Computed properties of Ba2Y2O4IBr (P4mm)

This crystal was modelled from SrAcO2I (I4mm) by replacing Ac by Y, then making a 2 + 2 superlattice of I and Br (001) planes, then replacing Sr by Ba.

The geometry is from HSE06 (VASP, 520 eV cutoff) under symmetry constraints. Values from r2SCAN (VASP) and the machine-learned potential SevenNet-0 follow a separate relaxation.

Computing times, on virtual CPUs of a shared AMD EPYC server
Method | k-points | One run
HSE06 (VASP) | 3×3×1 | 13 min on 16 CPUs
r2SCAN (VASP) | 5×5×1 | 5.1 min on 6 CPUs
LAK (VASP) | 5×5×1 | 23 min on 4 CPUs
MN12-SX (VASP) | 3×3×1 | 6.5 min on 16 CPUs
SevenNet-0 | n/a | under 1 s on 1 CPU
One run is the wall time to compute the 20-atom cell from scratch, at fixed geometry with those k-points, plus any analysis of its bands, orbitals and charges, which differs between methods. Semilocal runs correct the energies, forces and stresses of HSE06 (VASP) for a coarse k-mesh, and a single run's time leaves them out.

A machine-learned potential finds that this structure, once disturbed, distorts and gains at least 58 meV per atom. Spin-orbit coupling is left out of the properties listed below, though the crystal holds I. The formation energy's elemental references include the Br2 molecule and the I2 molecule. The HSE06 k-mesh is coarse, which can put its gap about 0.1 eV off.

The crystal is tetragonal, P4mm (No. 99), with a = 4.108 Å, c = 27.892 Å. Its sites are O 2c (0, 1/2, 0.9464), 2c (0, 1/2, 0.4584), 2c (0, 1/2, 0.2026), 2c (0, 1/2, 0.7025); Ba 1b (1/2, 1/2, 0.7553), 1b (1/2, 1/2, 0.2555), 1a (0, 0, 0.9993), 1a (0, 0, 0.5112); Br 1a (0, 0, 0.8346), 1b (1/2, 1/2, 0.5906); I 1a (0, 0, 0.3435), 1b (1/2, 1/2, 0.0874); Y 1b (1/2, 1/2, 0.9180), 1b (1/2, 1/2, 0.4299), 1a (0, 0, 0.1741), 1a (0, 0, 0.6741).

Property | HSE06 | r2SCAN | SevenNet-0
Band gap (eV) | 3.92 | 3.02 | n/a
Formation energy (eV/atom) | −2.957 | −3.113 | −2.798
Volume per atom (Å³) | 23.53 | 23.38 | 23.94
Harmonic-mean electron mass (m_e) | n/a | 0.632 | n/a

In HSE06 the gap is indirect.

At 0 K, SevenNet-0 finds it unstable, with imaginary vibration at the zone centre (down to 36i cm⁻¹).